Zn2Cr2SiO7 (P-421m)

The starting structure is that of Be2Y2GeO7 (P-421m), with Y replaced by Cr, Be replaced by Zn, and Ge replaced by Si.

VASP relaxed the atoms and the lattice in PBE+U, with PBE PAW potentials (O, Si, Cr_pv, Zn), a 520 eV cutoff, Gaussian smearing of 0.05 eV, U = 3.7 eV on Cr d and 3×3×5 k-points along the computed cell's own vectors. r2SCAN was run once at that geometry, with no U, from the same starting spins. Its potential for Cr has the 3p shell in the core. The spins are collinear and spin–orbit coupling is left out, so no moment has an orbital part. An atom's moment is the part within a sphere round it, so the atoms' moments needn't add up to the cell's. In a test, such moments on V to Ni lay typically 0.2 to 0.4 μB from measured ordered moments. In a test, a search of spin orders like the one below ended with antiparallel spins for three in four known antiferromagnets, and with parallel ones for seven in eight ferromagnets.

Computing times, on virtual CPUs of a shared Intel Xeon server
Method | k-points | Work | Runs | Total CPU time
PBE+U (VASP) | 3×3×5 | 1 cell of 24 atoms, relaxed | 7 | 1.7 h
r2SCAN (VASP) | 3×3×5 | 1 cell of 24 atoms, fixed geometry | 1 | 52 min
A total includes any relaxation, mostly from another method's geometry, and further runs for band edges, spin states, other properties or references, whose cells and meshes can differ.

The atoms moved far, or the cell changed much in shape, as it relaxed. So its bonds may not be those of the starting structure. The PBE+U formation energy is against the pure elements, each relaxed by the same method but with no U on Cr. It includes the fitted corrections of Wang et al. (2021) that the Materials Project uses: −0.687 eV for each O and −1.999 eV for each Cr. In a test on known compounds, such values lay typically 0.05 eV per atom from measured enthalpies, and over 0.18 in one case of ten. It doesn't show whether the crystal is stable against other compounds.

Net spin moment of the 24-atom cell: PBE+U gives 0.00 μB, r2SCAN gives 0.00 μB
Formation energy: PBE+U gives −2.104 eV/atom
Volume: PBE+U gives 13.45 Å³ per atom

In PBE+U the state given has antiparallel spins that cancel, and a gap at the computed k-points. Its spins started with sizes of 4 μB on Cr. The crystal was first relaxed from a start with parallel spins, and two other patterns of signs were then tried at that geometry. The lower lay 3 meV per atom of Cr below the first state, so it was relaxed in its turn and is the one given. The first had parallel spins, with a net moment of 12.00 μB for this cell. So small a difference leaves the true order open. The relaxation kept the symmetry of the atoms and their starting spins. Any distortions of under 0.02 Å were then averaged out.

The crystal is tetragonal (P-421m). Its 24-atom cell in POSCAR format:
Zn2Cr2SiO7
1.0
7.9058 0 0
0 7.9058 0
0 0 5.1658
O Si Cr Zn
14 2 4 4
Direct
0 0.5 0.6288
0.5 0 0.3712
0.1162 0.3838 0.2284
0.6162 0.1162 0.7716
0.3838 0.8838 0.7716
0.8838 0.6162 0.2284
0.1318 0.1128 0.8154
0.8872 0.1318 0.1846
0.1128 0.8682 0.1846
0.8682 0.8872 0.8154
0.6318 0.3872 0.1846
0.3682 0.6128 0.1846
0.6128 0.6318 0.8154
0.3872 0.3682 0.8154
0 0 0
0.5 0.5 0
0.3811 0.1189 0.6801
0.8811 0.3811 0.3199
0.1189 0.6189 0.3199
0.6189 0.8811 0.6801
0.1379 0.3621 0.8577
0.6379 0.1379 0.1423
0.3621 0.8621 0.1423
0.8621 0.6379 0.8577

Spin moments in μB, in the same order of atoms:
PBE+U: 0.00 0.00 0.00 0.00 0.00 0.00 0.00 −0.01 0.01 0.00 0.00 0.00 0.01 −0.01 0.00 0.00 2.95 2.95 −2.95 −2.95 0.00 0.00 0.00 0.00
r2SCAN: 0.00 0.00 0.00 0.00 0.00 0.00 0.01 0.00 0.00 −0.01 0.01 −0.01 0.00 0.00 0.00 0.00 2.85 2.85 −2.85 −2.85 0.00 0.00 0.00 0.00